Relaxed structures from a DFT study of interstitial Ti in ZrO2 (P21/c)

They can include metastable forms and reference structures, such as a clean host or a free molecule. Learned potentials proposed many of the starting structures, and made any amorphous part.

A periodic cell (O48TiZr24, charge +4), relaxed in HSE06:
73
Lattice="6.0144 -5.2253 -5.2696 6.0144 5.2253 -5.2696 3.4302 0 10.5104" pbc="T T T"
O 8.474 0.832 -7.107
Zr 10.18 -0.264 -6.886
O 9.107 -1.817 -6.116
O 11.496 -1.261 -5.263
O 10.75 1.16 -5.271
O 6.259 -1.254 -5.188
O 6.208 3.941 -5.212
O 8.028 1.781 -4.477
Zr 10.12 -2.44 -4.38
O 8.068 -3.365 -4.338
Zr 9.701 2.872 -4.112
Zr 6.834 0.328 -3.863
Zr 12.07 0.167 -3.67
O 8.669 -0.962 -3.517
Ti 7.753 -2.345 -2.79
O 5.344 1.291 -2.81
O 5.258 -3.93 -2.712
O 10.474 1.371 -2.731
O 6.087 -1.538 -2.601
O 10.97 -1.323 -2.597
O 5.799 3.854 -2.601
O 7.648 -4.104 -1.943
O 7.708 0.855 -1.93
O 2.486 0.845 -1.768
O 12.822 0.888 -1.849
Zr 4.152 -0.198 -1.56
Zr 14.543 -0.228 -1.585
Zr 9.469 -0.11 -1.542
Zr 6.579 2.38 -1.201
O 8.223 -1.814 -1.048
O 8.228 3.538 -0.884
Zr 6.131 -2.953 -0.805
O 3.084 -1.785 -0.832
O 4.966 1.248 -0.195
O 10.063 1.296 -0.148
O 5.334 -1.303 0.107
O 10.471 -1.257 0.051
O 7.237 1.747 0.73
O 7.208 -3.533 0.764
O 12.365 1.745 0.762
Zr 8.997 -2.433 1.05
Zr 8.963 2.843 1.059
Zr 0.771 0.115 1.499
Zr 6.101 0.207 1.501
Zr 11.175 0.217 1.481
O 7.778 -0.914 1.717
O 12.889 -0.901 1.76
O 2.554 -0.803 1.802
O 7.779 4.337 1.808
O 4.472 1.387 2.444
O 9.653 -3.878 2.458
O 9.613 1.344 2.451
O 10.087 -1.365 2.686
O 4.893 -1.303 2.72
O 10.116 3.885 2.689
O 6.795 0.863 3.37
Zr 3.39 -0.174 3.703
Zr 8.527 -0.214 3.661
Zr 5.614 -2.79 4.124
Zr 10.74 -2.79 4.098
Zr 5.62 2.392 4.109
Zr 10.761 2.403 4.064
O 7.358 -1.743 4.405
O 7.312 3.493 4.409
O 9.242 -3.962 5.127
O 4.029 1.279 5.098
O 9.173 1.282 5.062
O 4.529 -1.245 5.342
O 6.344 1.712 6.02
Zr 8.047 -2.448 6.268
Zr 8.042 2.813 6.281
Zr 5.191 0.194 6.75
O 7.013 -0.87 7.078

A periodic cell (O48TiZr24, charge +3, net moment 1 μB), relaxed in HSE06:
73
Lattice="6.0144 -5.2253 -5.2696 6.0144 5.2253 -5.2696 3.4302 0 10.5104" pbc="T T T"
O 8.494 0.842 -7.119
Zr 10.207 -0.242 -6.884
O 9.096 -1.788 -6.13
O 11.478 -1.252 -5.258
O 10.781 1.188 -5.313
O 6.26 -1.274 -5.201
O 6.208 3.926 -5.214
O 8.034 1.777 -4.476
O 8.068 -3.435 -4.388
Zr 10.061 -2.403 -4.371
Zr 9.721 2.854 -4.136
Zr 6.859 0.28 -3.831
Zr 12.066 0.19 -3.701
O 8.652 -0.909 -3.51
Ti 7.795 -2.462 -2.756
O 5.346 1.308 -2.804
O 5.318 -3.898 -2.742
O 10.474 1.367 -2.743
O 6.02 -1.448 -2.597
O 10.969 -1.322 -2.601
O 5.8 3.857 -2.595
O 7.648 -4.228 -1.88
O 7.695 0.859 -1.893
O 2.501 0.849 -1.794
O 12.805 0.87 -1.841
Zr 4.19 -0.207 -1.579
Zr 14.532 -0.23 -1.588
Zr 9.454 -0.122 -1.557
Zr 6.554 2.381 -1.187
O 8.218 -1.818 -0.992
Zr 6.19 -2.886 -0.856
O 8.23 3.507 -0.875
O 3.079 -1.778 -0.848
O 4.945 1.267 -0.186
O 10.065 1.291 -0.149
O 10.483 -1.256 0.045
O 5.324 -1.271 0.111
O 7.189 -3.48 0.809
O 7.222 1.758 0.753
O 12.373 1.753 0.767
Zr 8.985 -2.42 1.056
Zr 8.96 2.839 1.062
Zr 0.792 0.092 1.482
Zr 6.077 0.22 1.507
Zr 11.189 0.22 1.474
O 7.779 -0.882 1.719
O 12.915 -0.883 1.745
O 2.566 -0.836 1.798
O 7.781 4.358 1.786
O 9.644 -3.879 2.462
O 9.62 1.342 2.455
O 4.432 1.4 2.456
O 10.089 -1.362 2.681
O 4.905 -1.311 2.721
O 10.108 3.88 2.693
O 6.774 0.86 3.384
Zr 3.385 -0.199 3.712
Zr 8.525 -0.214 3.66
Zr 5.619 -2.797 4.128
Zr 10.742 -2.812 4.091
Zr 5.608 2.398 4.113
Zr 10.765 2.393 4.076
O 7.362 -1.746 4.395
O 7.321 3.474 4.396
O 9.227 -3.977 5.11
O 4.026 1.274 5.106
O 9.178 1.26 5.069
O 4.527 -1.254 5.348
O 6.338 1.726 6.026
Zr 8.072 -2.426 6.279
Zr 8.051 2.798 6.285
Zr 5.186 0.197 6.754
O 6.987 -0.865 7.057

A periodic cell (O48TiZr24, charge +2), relaxed in HSE06:
73
Lattice="6.0144 -5.2253 -5.2696 6.0144 5.2253 -5.2696 3.4302 0 10.5104" pbc="T T T"
Zr 10.437 -0.255 -6.957
O 8.48 0.811 -7.011
Zr 7.317 -2.874 -6.397
O 9.102 -1.79 -6.128
O 10.816 1.187 -5.372
Ti 8.495 -0.066 -5.28
O 11.413 -1.322 -5.179
O 6.428 -1.22 -5.188
O 6.247 3.957 -5.186
O 8.125 -3.487 -4.454
O 8.076 1.686 -4.431
Zr 9.906 -2.54 -4.151
Zr 9.851 2.813 -4.144
Zr 12.049 0.176 -3.741
O 8.692 -0.847 -3.537
Zr 6.693 0.209 -3.544
O 5.38 -3.904 -2.767
O 10.477 1.316 -2.742
O 5.223 1.376 -2.672
O 5.908 3.814 -2.583
O 5.766 -1.383 -2.499
O 10.944 -1.392 -2.536
O 7.653 -4.409 -1.815
O 2.46 0.805 -1.794
O 7.628 0.813 -1.782
O 12.793 0.85 -1.827
Zr 14.519 -0.208 -1.567
Zr 4.17 -0.259 -1.493
Zr 9.415 -0.231 -1.527
Zr 6.493 -2.862 -1.091
Zr 6.483 2.376 -1.065
O 8.211 -1.783 -0.869
O 3.023 -1.798 -0.807
O 8.229 3.432 -0.826
O 4.905 1.214 -0.078
O 10.08 1.237 -0.123
O 5.362 -1.32 0.118
O 10.521 -1.281 0.089
O 7.185 -3.497 0.797
O 7.224 1.723 0.833
O 12.387 1.742 0.844
Zr 8.961 -2.432 1.072
Zr 8.95 2.817 1.087
Zr 0.957 0.204 1.506
Zr 6.075 0.158 1.537
Zr 11.18 0.182 1.496
O 2.665 -0.885 1.802
O 7.804 -0.896 1.8
O 12.958 -0.856 1.761
O 7.767 4.348 1.796
O 9.615 -3.894 2.487
O 4.501 1.287 2.531
O 9.647 1.341 2.508
O 10.124 -1.365 2.705
O 10.079 3.886 2.709
O 4.971 -1.383 2.756
O 6.812 0.826 3.449
Zr 3.383 -0.251 3.745
Zr 8.547 -0.221 3.704
Zr 10.685 2.49 4.125
Zr 5.627 -2.84 4.167
Zr 5.63 2.361 4.155
O 7.355 3.457 4.414
O 7.421 -1.78 4.452
O 9.215 -3.957 5.129
O 4.043 1.244 5.137
O 9.18 1.27 5.159
O 4.528 -1.294 5.372
O 6.348 1.749 6.075
Zr 8.088 -2.429 6.337
Zr 8.088 2.814 6.316
Zr 5.188 0.197 6.765
O 6.941 -0.863 7.054

A periodic cell (O48TiZr24, charge +1, net moment 1 μB), relaxed in HSE06:
73
Lattice="6.0144 -5.2253 -5.2696 6.0144 5.2253 -5.2696 3.4302 0 10.5104" pbc="T T T"
O 8.574 0.875 -7.093
Zr 10.414 -0.247 -6.963
Zr 7.321 -2.878 -6.394
Zr 7.278 2.427 -6.359
O 9.113 -1.825 -6.157
O 10.831 1.206 -5.377
Ti 8.484 -0.063 -5.307
O 11.437 -1.321 -5.179
O 6.401 -1.246 -5.179
O 6.244 3.951 -5.189
O 8.122 -3.498 -4.465
O 8.07 1.712 -4.42
Zr 9.879 -2.484 -4.172
Zr 9.848 2.82 -4.148
Zr 12.047 0.175 -3.745
O 8.611 -0.891 -3.47
Zr 6.729 0.194 -3.545
O 5.395 -3.899 -2.781
O 10.473 1.316 -2.747
O 5.224 1.372 -2.66
O 5.915 3.811 -2.591
O 5.754 -1.388 -2.486
O 10.946 -1.373 -2.544
O 7.654 -4.404 -1.813
O 2.455 0.791 -1.797
O 7.632 0.83 -1.759
O 12.798 0.848 -1.835
Zr 14.529 -0.229 -1.565
Zr 4.178 -0.255 -1.489
Zr 9.399 -0.238 -1.532
Zr 6.487 -2.865 -1.09
Zr 6.471 2.384 -1.065
O 3.025 -1.783 -0.791
O 8.204 -1.781 -0.844
O 8.232 3.44 -0.82
O 4.905 1.218 -0.071
O 10.083 1.24 -0.121
O 5.371 -1.311 0.126
O 10.518 -1.282 0.088
O 7.19 -3.499 0.802
O 7.23 1.725 0.84
O 12.399 1.74 0.812
Zr 8.959 -2.424 1.079
Zr 8.957 2.813 1.091
Zr 0.947 0.196 1.499
Zr 6.067 0.176 1.542
Zr 11.201 0.194 1.496
O 12.959 -0.867 1.738
O 2.667 -0.876 1.808
O 7.8 -0.896 1.809
O 7.772 4.346 1.794
O 9.615 -3.896 2.487
O 4.493 1.312 2.528
O 9.644 1.319 2.519
O 10.134 -1.36 2.712
O 10.081 3.861 2.711
O 4.97 -1.377 2.758
O 6.806 0.828 3.453
Zr 3.381 -0.246 3.743
Zr 8.558 -0.216 3.714
Zr 5.632 -2.846 4.16
Zr 5.623 2.365 4.154
O 7.416 -1.776 4.444
O 7.347 3.453 4.409
O 9.208 -3.972 5.122
O 4.037 1.243 5.138
O 9.131 1.273 5.175
O 4.532 -1.294 5.372
O 6.337 1.746 6.077
Zr 8.101 -2.423 6.331
Zr 8.098 2.799 6.322
Zr 5.188 0.19 6.77
O 6.939 -0.87 7.053

A periodic cell (O48TiZr24), relaxed in HSE06:
73
Lattice="6.0144 -5.2253 -5.2696 6.0144 5.2253 -5.2696 3.4302 0 10.5104" pbc="T T T"
O 8.516 0.885 -7.103
Zr 10.229 -0.211 -6.766
Zr 7.315 -2.78 -6.368
Zr 7.332 2.372 -6.382
O 9.053 -1.728 -6.07
O 10.958 1.246 -5.37
O 6.255 -1.237 -5.219
O 6.285 3.98 -5.15
O 11.409 -1.263 -5.149
O 8.14 1.756 -4.519
O 8.054 -3.4 -4.379
Zr 9.855 -2.351 -4.15
Zr 6.996 0.25 -3.805
Zr 12.091 0.228 -3.741
Zr 6.777 -5.015 -3.586
O 8.714 -0.8 -3.481
O 5.411 1.353 -2.798
O 5.255 -3.843 -2.696
O 5.951 -1.403 -2.651
O 10.561 1.345 -2.733
O 10.993 -1.361 -2.52
O 5.753 3.87 -2.479
O 7.67 -4.4 -1.784
O 2.573 0.854 -1.754
O 7.672 0.865 -1.839
O 12.867 0.882 -1.84
Zr 4.468 -0.238 -1.702
Zr 14.568 -0.216 -1.553
Zr 9.413 -0.208 -1.545
Zr 6.52 -2.837 -1.116
Zr 6.49 2.382 -1.086
O 8.299 -1.785 -0.866
O 3.085 -1.681 -0.842
O 8.195 3.471 -0.809
O 4.777 1.276 -0.125
O 10.062 1.265 -0.133
O 5.631 -1.329 -0.016
O 10.566 -1.265 0.106
Ti 2.807 0.053 0.138
O 7.285 -3.519 0.8
O 7.179 1.725 0.781
O 12.397 1.732 0.772
Zr 3.921 -2.351 1.037
Zr 8.973 -2.384 1.074
Zr 8.936 2.81 1.086
Zr 5.959 0.163 1.489
Zr 11.217 0.221 1.495
O 7.769 -0.896 1.79
O 12.938 -0.869 1.798
O 7.797 4.328 1.828
O 2.501 -0.961 1.862
O 9.687 -3.889 2.508
O 4.417 1.324 2.503
O 9.627 1.343 2.479
O 4.962 -1.334 2.74
O 10.099 -1.341 2.709
O 10.131 3.879 2.734
O 6.783 0.887 3.404
Zr 3.384 -0.241 3.748
Zr 8.502 -0.212 3.67
Zr 5.631 -2.85 4.148
Zr 5.631 2.38 4.152
O 7.343 -1.728 4.417
O 7.368 3.489 4.449
O 9.184 -3.927 5.132
O 4.089 1.238 5.144
O 9.21 1.285 5.093
O 4.505 -1.282 5.38
O 6.393 1.728 6.081
Zr 8.134 -2.402 6.295
Zr 8.098 2.843 6.333
Zr 5.206 0.195 6.784
O 6.957 -0.88 7.027

A periodic cell (O48TiZr24, charge -1, net moment 1 μB), relaxed in HSE06:
73
Lattice="6.0144 -5.2253 -5.2696 6.0144 5.2253 -5.2696 3.4302 0 10.5104" pbc="T T T"
O 8.525 0.918 -7.098
Zr 10.25 -0.193 -6.783
Zr 7.333 -2.807 -6.366
Zr 7.356 2.409 -6.345
O 9.063 -1.71 -6.08
O 10.954 1.258 -5.38
O 6.253 -1.237 -5.229
O 11.432 -1.232 -5.167
O 6.152 3.928 -5.142
O 8.137 1.774 -4.506
O 8.023 -3.331 -4.356
Zr 9.852 -2.309 -4.174
Zr 6.987 0.254 -3.814
Zr 6.791 -5.048 -3.657
Zr 12.094 0.233 -3.749
O 8.725 -0.755 -3.493
O 5.413 1.353 -2.817
O 5.248 -3.851 -2.717
O 5.971 -1.409 -2.668
O 10.57 1.336 -2.732
O 10.99 -1.375 -2.527
O 5.742 3.856 -2.486
O 7.652 -4.43 -1.802
O 7.677 0.863 -1.842
O 12.868 0.884 -1.844
Zr 4.462 -0.24 -1.705
O 2.596 0.871 -1.715
Zr 9.408 -0.208 -1.553
Zr 14.551 -0.234 -1.54
Zr 6.522 -2.851 -1.153
Zr 6.473 2.368 -1.086
O 8.316 -1.805 -0.888
O 3.054 -1.584 -0.751
O 8.202 3.456 -0.805
O 4.81 1.31 -0.142
O 10.062 1.26 -0.132
O 5.67 -1.354 -0.038
O 10.56 -1.267 0.107
Ti 3.039 0.218 0.318
O 7.291 -3.531 0.784
O 7.186 1.722 0.784
O 12.401 1.722 0.772
Zr 3.948 -2.332 1.047
Zr 8.979 -2.394 1.068
Zr 8.924 2.8 1.089
Zr 5.944 0.139 1.468
Zr 11.208 0.227 1.505
O 7.78 -0.921 1.79
O 12.917 -0.87 1.803
O 7.797 4.325 1.831
O 2.517 -0.976 1.873
O 4.358 1.294 2.44
O 9.691 -3.896 2.506
O 9.625 1.342 2.478
O 10.109 -1.349 2.711
O 4.978 -1.356 2.772
O 10.128 3.883 2.758
O 6.764 0.875 3.4
Zr 3.366 -0.258 3.746
Zr 8.507 -0.214 3.664
Zr 5.612 2.362 4.138
Zr 5.634 -2.854 4.156
O 7.345 -1.729 4.421
O 7.308 3.48 4.439
O 9.167 -3.934 5.113
O 4.075 1.227 5.131
O 9.213 1.28 5.084
O 4.504 -1.292 5.4
O 6.368 1.704 6.075
Zr 8.15 -2.408 6.293
Zr 8.066 2.831 6.342
Zr 5.2 0.177 6.799
O 6.939 -0.909 7.036

A periodic cell (O48TiZr24, charge -2), relaxed in HSE06:
73
Lattice="6.0144 -5.2253 -5.2696 6.0144 5.2253 -5.2696 3.4302 0 10.5104" pbc="T T T"
O 8.508 0.901 -7.078
Zr 10.249 -0.196 -6.777
Zr 7.343 -2.892 -6.308
Zr 7.361 2.429 -6.333
O 9.071 -1.718 -6.067
O 10.954 1.259 -5.366
O 6.247 -1.243 -5.226
O 11.447 -1.224 -5.161
O 6.101 3.887 -5.13
O 8.13 1.796 -4.491
O 8.019 -3.306 -4.311
Zr 9.852 -2.303 -4.178
Zr 6.987 0.25 -3.825
Zr 6.778 -5.036 -3.712
Zr 12.101 0.238 -3.735
O 8.742 -0.73 -3.498
O 5.442 1.359 -2.827
O 5.224 -3.849 -2.698
O 6.007 -1.417 -2.67
O 10.572 1.346 -2.73
O 10.992 -1.371 -2.526
O 5.731 3.852 -2.479
O 7.64 -4.43 -1.809
O 2.692 0.903 -1.782
O 7.679 0.86 -1.835
O 12.869 0.883 -1.838
Zr 4.471 -0.236 -1.725
Zr 9.405 -0.207 -1.551
Zr 14.586 -0.231 -1.528
Zr 6.515 -2.856 -1.154
Zr 6.468 2.371 -1.092
O 8.322 -1.808 -0.886
O 3.071 -1.608 -0.782
O 8.204 3.453 -0.816
O 4.814 1.311 -0.138
O 10.052 1.257 -0.132
O 5.688 -1.347 -0.029
O 10.562 -1.269 0.109
Ti 3.028 0.252 0.27
O 7.298 -3.535 0.788
O 7.188 1.726 0.785
O 12.369 1.734 0.79
Zr 3.946 -2.316 1.033
Zr 8.99 -2.399 1.076
Zr 8.928 2.802 1.087
Zr 5.951 0.14 1.469
Zr 11.198 0.222 1.518
O 2.515 -0.946 1.843
O 7.78 -0.926 1.787
O 12.908 -0.868 1.81
O 7.807 4.324 1.836
O 4.362 1.298 2.438
O 9.693 -3.924 2.519
O 9.617 1.341 2.477
O 10.101 -1.373 2.71
O 10.149 3.877 2.746
O 4.968 -1.351 2.766
O 6.77 0.87 3.394
Zr 3.349 -0.247 3.73
Zr 8.524 -0.232 3.67
Zr 5.62 2.362 4.13
Zr 5.636 -2.854 4.163
O 7.332 -1.723 4.421
O 7.297 3.481 4.436
O 9.05 -3.916 5.143
O 4.069 1.228 5.128
O 9.216 1.263 5.084
O 4.499 -1.288 5.393
O 6.364 1.698 6.052
Zr 8.155 -2.414 6.308
Zr 8.05 2.825 6.356
Zr 5.211 0.174 6.795
O 6.945 -0.902 7.02

A periodic cell (O48TiZr24, charge +2, net moment 2 μB), relaxed in HSE06:
73
Lattice="6.0144 -5.2253 -5.2696 6.0144 5.2253 -5.2696 3.4302 0 10.5104" pbc="T T T"
O 8.545 0.941 -7.091
Zr 10.231 -0.192 -6.782
Zr 7.356 -2.803 -6.365
Zr 7.358 2.431 -6.357
O 9.048 -1.681 -6.026
O 10.945 1.316 -5.373
O 6.268 -1.262 -5.178
O 11.418 -1.211 -5.144
O 6.206 3.96 -5.122
O 8.146 1.729 -4.477
O 8.103 -3.47 -4.388
Zr 9.883 -2.266 -4.15
Zr 9.887 2.71 -4.139
Zr 6.979 0.222 -3.792
Zr 6.765 -5.035 -3.658
Zr 12.137 0.221 -3.727
O 8.689 -0.828 -3.427
O 5.415 1.338 -2.822
O 5.292 -3.873 -2.725
O 10.541 1.282 -2.735
O 5.923 -1.408 -2.592
O 10.984 -1.408 -2.498
O 5.779 3.879 -2.49
O 7.646 -4.375 -1.806
Zr 4.432 -0.224 -1.798
O 7.676 0.878 -1.826
O 12.867 0.88 -1.831
O 2.6 0.846 -1.655
Zr 9.403 -0.208 -1.504
Zr 14.569 -0.218 -1.532
Zr 6.537 -2.858 -1.104
Zr 6.517 2.409 -1.112
O 8.211 -1.723 -0.793
O 8.224 3.493 -0.804
O 3.014 -1.585 -0.712
O 4.879 1.349 -0.207
O 10.074 1.283 -0.121
O 10.542 -1.26 0.123
O 5.264 -1.151 0.118
Ti 3.263 0.2 0.41
O 7.254 -3.468 0.816
O 12.411 1.728 0.775
O 7.228 1.758 0.798
Zr 8.996 -2.384 1.103
Zr 8.985 2.825 1.101
Zr 6.127 0.225 1.526
Zr 11.212 0.238 1.523
O 7.801 -0.872 1.823
O 12.926 -0.87 1.834
O 7.813 4.343 1.839
O 2.554 -0.943 1.852
O 4.337 1.194 2.295
O 9.704 -3.879 2.513
O 9.633 1.353 2.498
O 10.113 -1.337 2.744
O 10.132 3.897 2.75
O 4.924 -1.393 2.753
O 6.753 0.878 3.433
Zr 8.553 -0.202 3.728
Zr 3.399 -0.238 3.759
Zr 5.645 -2.841 4.158
Zr 5.654 2.415 4.207
O 7.366 -1.733 4.425
O 7.342 3.493 4.472
O 9.223 -3.947 5.143
O 4.066 1.273 5.113
O 9.231 1.286 5.109
O 4.532 -1.254 5.397
O 6.372 1.731 6.12
Zr 8.13 -2.428 6.291
Zr 8.091 2.84 6.359
Zr 5.183 0.195 6.794
O 6.93 -0.903 7.03

A periodic cell (O48TiZr24, charge +4), relaxed in DD-RSH-CAM:
73
Lattice="6.0144 -5.2253 -5.2696 6.0144 5.2253 -5.2696 3.4302 0 10.5104" pbc="T T T"
O 8.495 0.864 -7.139
Zr 10.174 -0.268 -6.886
O 9.089 -1.797 -6.093
O 11.485 -1.267 -5.252
O 10.762 1.16 -5.278
O 6.242 -1.256 -5.181
O 6.188 3.941 -5.201
O 8.05 1.764 -4.507
Zr 10.113 -2.436 -4.377
O 8.057 -3.361 -4.34
Zr 9.699 2.874 -4.112
Zr 6.843 0.337 -3.869
Zr 12.074 0.165 -3.668
O 8.667 -0.968 -3.501
Ti 7.747 -2.343 -2.786
O 5.356 1.284 -2.819
O 5.266 -3.944 -2.725
O 10.49 1.366 -2.738
O 6.086 -1.55 -2.602
O 10.966 -1.317 -2.585
O 5.783 3.857 -2.592
O 7.656 -4.091 -1.955
O 7.726 0.887 -1.957
O 12.841 0.912 -1.876
O 2.5 0.872 -1.79
Zr 4.139 -0.192 -1.556
Zr 14.539 -0.232 -1.581
Zr 9.468 -0.107 -1.542
Zr 6.578 2.379 -1.198
O 8.219 -1.8 -1.043
O 8.21 3.557 -0.855
Zr 6.142 -2.957 -0.8
O 3.056 -1.745 -0.8
O 4.966 1.254 -0.198
O 10.08 1.299 -0.157
O 5.327 -1.31 0.109
O 10.453 -1.259 0.061
O 7.226 -3.551 0.749
O 7.257 1.717 0.701
O 12.384 1.715 0.73
Zr 8.998 -2.433 1.056
Zr 8.959 2.843 1.06
Zr 0.767 0.112 1.5
Zr 6.105 0.211 1.499
Zr 11.18 0.219 1.476
O 7.763 -0.938 1.738
O 12.867 -0.934 1.789
O 2.535 -0.827 1.83
O 7.763 4.308 1.836
O 9.671 -3.881 2.443
O 9.63 1.343 2.44
O 4.495 1.385 2.436
O 10.071 -1.358 2.7
O 4.877 -1.302 2.73
O 10.103 3.888 2.7
O 6.814 0.888 3.34
Zr 3.384 -0.18 3.705
Zr 8.522 -0.214 3.66
Zr 5.618 -2.795 4.122
Zr 10.74 -2.785 4.094
Zr 5.628 2.388 4.106
Zr 10.765 2.403 4.064
O 7.339 -1.714 4.428
O 7.296 3.515 4.437
O 9.191 1.28 5.05
O 9.256 -3.959 5.113
O 4.043 1.283 5.085
O 4.514 -1.245 5.354
O 6.364 1.679 5.991
Zr 8.043 -2.451 6.262
Zr 8.038 2.811 6.282
Zr 5.194 0.195 6.749
O 7.001 -0.899 7.108

A periodic cell (O48TiZr24, charge +3, net moment 1 μB), relaxed in DD-RSH-CAM:
73
Lattice="6.0144 -5.2253 -5.2696 6.0144 5.2253 -5.2696 3.4302 0 10.5104" pbc="T T T"
O 8.518 0.874 -7.149
Zr 10.207 -0.242 -6.883
O 9.084 -1.763 -6.108
O 10.797 1.195 -5.322
O 6.246 -1.277 -5.186
O 11.465 -1.261 -5.248
O 6.192 3.927 -5.2
O 8.051 1.753 -4.506
O 8.064 -3.437 -4.393
Zr 10.057 -2.406 -4.374
Zr 9.714 2.851 -4.132
Zr 6.863 0.287 -3.835
Zr 12.065 0.188 -3.7
O 8.646 -0.924 -3.491
O 5.341 -3.896 -2.75
Ti 7.772 -2.462 -2.761
O 5.358 1.307 -2.815
O 10.487 1.362 -2.748
O 6.005 -1.445 -2.586
O 10.957 -1.319 -2.593
O 5.787 3.862 -2.588
O 7.662 -4.213 -1.891
O 7.712 0.891 -1.923
O 12.823 0.894 -1.871
O 2.519 0.877 -1.818
Zr 4.185 -0.209 -1.58
Zr 14.527 -0.234 -1.588
Zr 9.448 -0.126 -1.56
Zr 6.561 2.385 -1.188
O 8.198 -1.803 -0.985
Zr 6.198 -2.882 -0.843
O 3.056 -1.739 -0.816
O 8.217 3.529 -0.846
O 4.954 1.273 -0.196
O 10.08 1.29 -0.162
O 5.313 -1.282 0.12
O 10.467 -1.254 0.054
O 7.242 1.724 0.722
O 12.394 1.725 0.737
O 7.202 -3.507 0.787
Zr 8.982 -2.42 1.051
Zr 8.955 2.839 1.063
Zr 0.795 0.092 1.486
Zr 6.083 0.221 1.507
Zr 11.195 0.223 1.473
O 7.763 -0.909 1.742
O 2.547 -0.866 1.829
O 12.896 -0.91 1.775
O 7.76 4.325 1.816
O 9.661 -3.88 2.448
O 9.637 1.34 2.443
O 4.453 1.395 2.44
O 10.073 -1.36 2.692
O 4.888 -1.31 2.733
O 10.092 3.883 2.705
O 6.795 0.886 3.355
Zr 3.38 -0.203 3.717
Zr 8.523 -0.218 3.66
Zr 5.624 -2.801 4.126
Zr 10.745 -2.812 4.093
Zr 5.613 2.393 4.108
Zr 10.772 2.392 4.073
O 7.343 -1.717 4.423
O 7.303 3.5 4.425
O 9.239 -3.978 5.099
O 4.043 1.277 5.091
O 9.195 1.263 5.058
O 4.512 -1.257 5.361
O 6.358 1.696 5.997
Zr 8.068 -2.422 6.28
Zr 8.045 2.802 6.286
Zr 5.189 0.201 6.752
O 6.97 -0.89 7.083

A periodic cell (O48TiZr24, charge +2), relaxed in DD-RSH-CAM:
73
Lattice="6.0144 -5.2253 -5.2696 6.0144 5.2253 -5.2696 3.4302 0 10.5104" pbc="T T T"
Zr 10.429 -0.253 -6.957
O 8.481 0.814 -7.007
Zr 7.319 -2.882 -6.4
O 9.086 -1.778 -6.112
O 10.845 1.199 -5.387
Ti 8.502 -0.061 -5.277
O 11.395 -1.324 -5.167
O 6.399 -1.232 -5.175
O 6.231 3.952 -5.178
O 8.143 -3.524 -4.484
O 8.093 1.678 -4.441
Zr 9.902 -2.542 -4.16
Zr 9.848 2.822 -4.141
Zr 12.058 0.18 -3.745
O 8.683 -0.855 -3.539
Zr 6.701 0.207 -3.542
O 5.389 -3.911 -2.776
O 10.495 1.311 -2.758
O 5.24 1.367 -2.683
O 5.89 3.823 -2.571
O 5.757 -1.375 -2.491
O 10.927 -1.393 -2.525
O 12.812 0.882 -1.858
O 7.676 -4.369 -1.849
O 2.477 0.834 -1.825
O 7.644 0.838 -1.806
Zr 14.51 -0.211 -1.565
Zr 4.163 -0.254 -1.495
Zr 9.412 -0.228 -1.528
Zr 6.501 -2.864 -1.088
Zr 6.486 2.375 -1.069
O 3.005 -1.761 -0.777
O 8.196 -1.754 -0.847
O 8.204 3.469 -0.795
O 4.919 1.219 -0.086
O 10.098 1.239 -0.136
O 5.349 -1.319 0.13
O 10.503 -1.285 0.101
O 7.21 -3.527 0.767
O 7.243 1.694 0.799
O 12.402 1.711 0.822
Zr 8.957 -2.428 1.072
Zr 8.941 2.819 1.086
Zr 0.964 0.199 1.506
Zr 6.084 0.162 1.536
Zr 11.182 0.178 1.497
O 2.65 -0.91 1.833
O 7.785 -0.928 1.83
O 12.943 -0.882 1.786
O 7.748 4.317 1.828
O 9.63 -3.897 2.473
O 4.517 1.288 2.516
O 9.663 1.341 2.496
O 10.107 -1.361 2.719
O 10.063 3.885 2.724
O 4.955 -1.379 2.77
O 6.832 0.857 3.417
Zr 3.376 -0.252 3.745
Zr 8.54 -0.226 3.707
Zr 10.689 2.493 4.132
Zr 5.63 -2.845 4.167
Zr 5.638 2.358 4.155
O 7.336 3.487 4.447
O 7.397 -1.751 4.48
O 9.227 -3.957 5.118
O 4.061 1.245 5.124
O 9.201 1.271 5.146
O 4.51 -1.295 5.386
O 6.373 1.713 6.044
Zr 8.079 -2.427 6.333
Zr 8.086 2.812 6.32
Zr 5.195 0.2 6.765
O 6.915 -0.906 7.088
